Relaxed structures: Al2PAs

Biaxial strain was applied to Al2PAs in the (11-20) plane. Positive strain is tensile. The atoms and the rest of the lattice relaxed, so that the only stress is the imposed one.

Al2PAs (P3m1), relaxed in PBEsol (VASP):
{"group": "P3m1", "cell": {"a": 3.933, "c": 6.463}, "sites": [["Al", "1a", 0, 0, 0.5081], ["Al", "1c", "2/3", "1/3", 0.9924], ["As", "1c", "2/3", "1/3", 0.3735], ["P", "1a", 0, 0, 0.876]]}

Al2PAs (P3m1), relaxed in r2SCAN (GPAW):
{"group": "P3m1", "cell": {"a": 3.938, "c": 6.476}, "sites": [["Al", "1a", 0, 0, 0.5076], ["Al", "1c", "2/3", "1/3", 0.9931], ["As", "1c", "2/3", "1/3", 0.3737], ["P", "1a", 0, 0, 0.8756]]}

Al2PAs (P3m1), -2.4% biaxial strain in the (11-20) plane, relaxed in PBEsol (VASP):
{"group": "Cm", "cell": {"a": 6.649, "b": 4.008, "c": 6.308, "beta": 90.0}, "sites": [["Al", "2a", 0.1644, 0.5, 0.5066], ["Al", "2a", 0.3359, 0, 0.9903], ["As", "2a", 0.3251, 0, 0.375], ["P", "2a", 0.1745, 0.5, 0.8782]]}

Al2PAs (P3m1), -2.4% biaxial strain in the (11-20) plane, relaxed in PBE (GPAW):
{"group": "Cm", "cell": {"a": 6.706, "b": 4.036, "c": 6.362, "beta": 90.0}, "sites": [["Al", "2a", 0.1651, 0.5, 0.5068], ["Al", "2a", 0.3354, 0, 0.9903], ["As", "2a", 0.3262, 0, 0.375], ["P", "2a", 0.1734, 0.5, 0.8778]]}

Al2PAs (P3m1), -2.4% biaxial strain in the (11-20) plane, relaxed in r2SCAN (GPAW):
{"group": "Cm", "cell": {"a": 6.657, "b": 4.006, "c": 6.32, "beta": 90.0}, "sites": [["Al", "2a", 0.1652, 0.5, 0.5062], ["Al", "2a", 0.3352, 0, 0.9912], ["As", "2a", 0.3264, 0, 0.375], ["P", "2a", 0.1733, 0.5, 0.8775]]}

Al2PAs (P3m1), -1.2% biaxial strain in the (11-20) plane, relaxed in PBEsol (VASP):
{"group": "Cm", "cell": {"a": 6.731, "b": 3.968, "c": 6.386, "beta": 90.0}, "sites": [["Al", "2a", 0.1659, 0.5, 0.5074], ["Al", "2a", 0.3343, 0, 0.9914], ["As", "2a", 0.3298, 0, 0.3742], ["P", "2a", 0.17, 0.5, 0.877]]}

Al2PAs (P3m1), -1.2% biaxial strain in the (11-20) plane, relaxed in PBE (GPAW):
{"group": "Cm", "cell": {"a": 6.788, "b": 3.999, "c": 6.441, "beta": 90.0}, "sites": [["Al", "2a", 0.1661, 0.5, 0.5076], ["Al", "2a", 0.3341, 0, 0.9914], ["As", "2a", 0.3302, 0, 0.3743], ["P", "2a", 0.1696, 0.5, 0.8768]]}

Al2PAs (P3m1), -1.2% biaxial strain in the (11-20) plane, relaxed in r2SCAN (GPAW):
{"group": "Cm", "cell": {"a": 6.739, "b": 3.97, "c": 6.398, "beta": 90.0}, "sites": [["Al", "2a", 0.1661, 0.5, 0.507], ["Al", "2a", 0.3341, 0, 0.9922], ["As", "2a", 0.3302, 0, 0.3743], ["P", "2a", 0.1696, 0.5, 0.8765]]}

Al2PAs (P3m1), +1.2% biaxial strain in the (11-20) plane, relaxed in PBEsol (VASP):
{"group": "Cm", "cell": {"a": 6.895, "b": 3.903, "c": 6.541, "beta": 90.0}, "sites": [["Al", "2a", 0.1672, 0.5, 0.0068], ["Al", "2a", 0.333, 0, 0.4913], ["As", "2a", 0.164, 0.5, 0.627], ["P", "2a", 0.3358, 0, 0.1249]]}

Al2PAs (P3m1), +2.4% biaxial strain in the (11-20) plane, relaxed in PBEsol (VASP):
{"group": "Cm", "cell": {"a": 6.976, "b": 3.876, "c": 6.618, "beta": 90.0}, "sites": [["Al", "2a", 0.1674, 0.5, 0.0062], ["Al", "2a", 0.3329, 0, 0.4908], ["As", "2a", 0.1619, 0.5, 0.6274], ["P", "2a", 0.3377, 0, 0.1256]]}

Al2PAs (P3m1), +2.4% biaxial strain in the (11-20) plane, relaxed in PBE (GPAW):
{"group": "Cm", "cell": {"a": 7.036, "b": 3.914, "c": 6.675, "beta": 90.0}, "sites": [["Al", "2a", 0.1674, 0.5, 0.0065], ["Al", "2a", 0.333, 0, 0.4908], ["As", "2a", 0.1623, 0.5, 0.627], ["P", "2a", 0.3373, 0, 0.1256]]}

Al2PAs (P3m1), +2.4% biaxial strain in the (11-20) plane, relaxed in r2SCAN (GPAW):
{"group": "Cm", "cell": {"a": 6.984, "b": 3.886, "c": 6.631, "beta": 90.0}, "sites": [["Al", "2a", 0.1673, 0.5, 0.0057], ["Al", "2a", 0.3331, 0, 0.4915], ["As", "2a", 0.1624, 0.5, 0.627], ["P", "2a", 0.3372, 0, 0.1258]]}

Al2PAs (P3m1), +2.4% biaxial strain in the (11-20) plane, other dimensions held, relaxed in PBEsol (VASP):
{"group": "Cm", "cell": {"a": 6.976, "b": 3.933, "c": 6.618, "beta": 90.0}, "sites": [["Al", "2a", 0.1672, 0.5, 0.0067], ["Al", "2a", 0.333, 0, 0.4914], ["As", "2a", 0.1637, 0.5, 0.6267], ["P", "2a", 0.336, 0, 0.1252]]}

Al2PAs (P3m1), +2.4% biaxial strain in the (11-20) plane, other dimensions held, relaxed in PBE (GPAW):
{"group": "Cm", "cell": {"a": 7.036, "b": 3.967, "c": 6.675, "beta": 90.0}, "sites": [["Al", "2a", 0.1672, 0.5, 0.007], ["Al", "2a", 0.3331, 0, 0.4913], ["As", "2a", 0.1639, 0.5, 0.6265], ["P", "2a", 0.3359, 0, 0.1253]]}

Al2PAs (P3m1), +2.4% biaxial strain in the (11-20) plane, other dimensions held, relaxed in r2SCAN (GPAW):
{"group": "Cm", "cell": {"a": 6.984, "b": 3.938, "c": 6.631, "beta": 90.0}, "sites": [["Al", "2a", 0.1671, 0.5, 0.0062], ["Al", "2a", 0.3331, 0, 0.492], ["As", "2a", 0.164, 0.5, 0.6265], ["P", "2a", 0.3358, 0, 0.1254]]}
